Computed properties of HfRu3N4 (C2/m)

HfRu3N4 was built from HfMo3N4 (C2/m; itself made from MoN by substitution) by replacing Mo by Ru.

The geometry is from r2SCAN (VASP, 520 eV cutoff) under symmetry constraints. Values from PBEsol (VASP) and the machine-learned potential PET-MAD-S 1.6 follow a separate relaxation.

Computing times, on virtual CPUs of a shared Intel Xeon server
Method | k-points | One run
r2SCAN (VASP) | 12×8×12 | 4 min on 8 CPUs
PBEsol (VASP) | 12×8×12 | 2.9 min on 6 CPUs
MS2 (VASP) | 12×8×12 | 7.7 min on 4 CPUs
PET-MAD-S 1.6 | n/a | under 1 s on 1 CPU
One run is the wall time to compute the 8-atom cell from scratch, at fixed geometry with those k-points, plus any analysis of its bands, orbitals and charges, which differs between methods.

A machine-learned potential finds that this structure, once disturbed, distorts and gains at least 23 meV per atom. The density of states is a broadened average over interpolated bands, and can be 20% or more from the value at the Fermi level itself.

Method | Formation energy (eV/atom) | Volume per atom (Å³) | Density of states at E_F (states/eV per atom)
r2SCAN | −0.159 | 10.31 | 0.59
PBEsol | −0.167 | 10.07 | 0.61
PET-MAD-S 1.6 | −0.171 | 10.29 | n/a

It has no band gap in r2SCAN, and the states at the Fermi level are mainly Ru d. In GPAW, PBEsol gives a formation energy of −0.111 eV/atom (while in VASP it gives −0.167 eV/atom). Local-orbital vdW-DF-cx in the program SIESTA disagrees on the formation energy, giving −0.372 eV/atom.

At 0 K, PET-MAD-S 1.6 finds it unstable, with imaginary vibration at the zone centre (down to 248i cm⁻¹).

The crystal is monoclinic (C2/m). Its primitive cell in POSCAR format:
HfRu3N4
1.0
0 -3.1049 0
4.953 0 0.0357
-2.4684 1.5524 5.3466
N Ru Hf
4 3 1
Direct
0.3751 0.7249 0.7501
0.1335 0.7888 0.267
0.8665 0.2112 0.733
0.6249 0.2751 0.2499
0.7432 0.7295 0.4863
0.2568 0.2705 0.5137
0.5 0.5 0
0 0 0